Relaxed structures: CaBr2

In CaBr2, every Ca atom was replaced by Sr or Pb. Each began in the structure of CaBr2, and the atoms and the lattice relaxed within its symmetry.

CaBr2 (P42/mnm), relaxed in HSE06 (VASP):
{"group": "P4_2/mnm", "cell": {"a": 6.835, "c": 4.393}, "sites": [["Br", "4f", 0.197, 0.803, 0.5], ["Ca", "2a", 0, 0, 0]]}

CaBr2 (P42/mnm), relaxed in optPBE-vdW (VASP):
{"group": "P4_2/mnm", "cell": {"a": 6.84, "c": 4.388}, "sites": [["Br", "4f", 0.1983, 0.8017, 0.5], ["Ca", "2a", 0, 0, 0]]}

SrBr2 (P42/mnm), relaxed in HSE06 (VASP):
{"group": "P4_2/mnm", "cell": {"a": 7.126, "c": 4.689}, "sites": [["Br", "4f", 0.1956, 0.8044, 0.5], ["Sr", "2a", 0, 0, 0]]}

SrBr2 (P42/mnm), relaxed in PBEsol (VASP):
{"group": "P4_2/mnm", "cell": {"a": 7.029, "c": 4.635}, "sites": [["Br", "4f", 0.1958, 0.8042, 0.5], ["Sr", "2a", 0, 0, 0]]}

SrBr2 (P42/mnm), relaxed in optPBE-vdW (VASP):
{"group": "P4_2/mnm", "cell": {"a": 7.14, "c": 4.69}, "sites": [["Br", "4f", 0.1969, 0.8031, 0.5], ["Sr", "2a", 0, 0, 0]]}

PbBr2 (P42/mnm), relaxed in HSE06 (VASP):
{"group": "P4_2/mnm", "cell": {"a": 7.126, "c": 4.597}, "sites": [["Br", "4f", 0.198, 0.802, 0.5], ["Pb", "2a", 0, 0, 0]]}

PbBr2 (P42/mnm), relaxed in optPBE-vdW (VASP):
{"group": "P4_2/mnm", "cell": {"a": 7.165, "c": 4.629}, "sites": [["Br", "4f", 0.199, 0.801, 0.5], ["Pb", "2a", 0, 0, 0]]}

SrBr2 (P42/mnm), held on the lattice of CaBr2, relaxed in HSE06 (VASP):
{"group": "P4_2/mnm", "cell": {"a": 6.835, "c": 4.394}, "sites": [["Br", "4f", 0.2001, 0.7999, 0.5], ["Sr", "2a", 0, 0, 0]]}

SrBr2 (P42/mnm), held on the lattice of CaBr2, relaxed in PBEsol (VASP):
{"group": "P4_2/mnm", "cell": {"a": 6.74, "c": 4.329}, "sites": [["Br", "4f", 0.2005, 0.7995, 0.5], ["Sr", "2a", 0, 0, 0]]}

SrBr2 (P42/mnm), held on the lattice of CaBr2, relaxed in optPBE-vdW (VASP):
{"group": "P4_2/mnm", "cell": {"a": 6.841, "c": 4.388}, "sites": [["Br", "4f", 0.201, 0.799, 0.5], ["Sr", "2a", 0, 0, 0]]}
